Orthorhombic UPO4Cl from first principles

The starting structure is a calculated one from the Open Quantum Materials Database.

Our DFT code relaxed the cell in PBEsol, with our DFT code's soft PAW datasets, plane waves to 420 eV, Gaussian smearing of 0.1 eV. That geometry also served for PBEsol+U (VASP; U = 4 eV on U f).

Computing times, on virtual CPUs of a shared AMD EPYC server
Method | k-points | One run
PBEsol (our DFT code) | 6×6×4 | 74 s on 2 CPUs
PBEsol+U (VASP) | 6×6×4 | not given
r2SCAN (our DFT code) | 6×6×4 | 2.6 min on 2 CPUs
MS-PBEl (VASP) | 6×6×4 | not given
HSE06 (our DFT code) | 6×6×4 | 8.9 min on 16 CPUs
HSE12s (VASP) | 4×4×3 | not given
One run is the wall time to compute the 14-atom cell from scratch, at fixed geometry with those k-points, plus any analysis of its bands, orbitals and charges, which differs between methods.

The formation energy's elemental references include orthorhombic P. In compounds of U, Np and Pu the orbital moment opposes the spin and is usually the larger, so a spin moment doesn't compare with a measured moment. A false metallic state tends to favour parallel spins. Real UO2, for one, is an antiferromagnet, and NpO2 and PuO2 have no ordered moment. Spin-orbit coupling is strong in a 5f shell, and a method leaves it out unless its name or settings say otherwise. Spin-orbit coupling splits 5f bands by about 1 eV, so the gaps, masses and densities of states of a method without it are rough. PBEsol: Without a Hubbard U, the 5f levels lie too near the Fermi level, and PBEsol's volumes for magnetic 5f compounds are typically 4 to 5% below the measured ones. PBEsol+U: A partly filled 5f shell can settle in one of several states, which need not be the lowest, nor the same in every cell. Bulk UPO4Cl was computed with parallel spins. At its relaxed geometry under PBEsol, the lower of two antiparallel starts ends within 15 meV per magnetic atom, so the true order is left open.

The crystal is orthorhombic, Cmcm (No. 63), with a = 5.212 Å, b = 11.696 Å, c = 6.970 Å. Its sites are O 8f (0, 0.1046, 0.076), 8g (0.241, 0.2630, 1/4); P 4c (0, 0.1898, 1/4); Cl 4c (0, 0.4962, 1/4); U 4c (0, 0.0873, 3/4).

Method | Band gap (eV) | Formation energy (eV/atom) | Spin moment per atom (μB) | Volume per atom (Å³)
PBEsol | n/a | −2.500 | 0.29 | 15.17
PBEsol+U | 2.61 | n/a | 0.29 | n/a

r2SCAN in our DFT code disagrees on the band gap, giving 0.65 eV.

The measured lattice constant a is 5.2289 Å (Bronova et al., 2016), while PBEsol gives 5.212 Å. The measured lattice constant c is 6.9991 Å (Bronova et al., 2016), while PBEsol gives 6.970 Å. The measured lattice constant b is 11.709 Å (Bronova et al., 2016), while PBEsol gives 11.696 Å. The measured volume per atom is 15.3 Å³ (Bronova et al., 2016), while PBEsol gives 15.17 Å³.

At 0 K, PBEsol finds no imaginary vibration at the zone centre.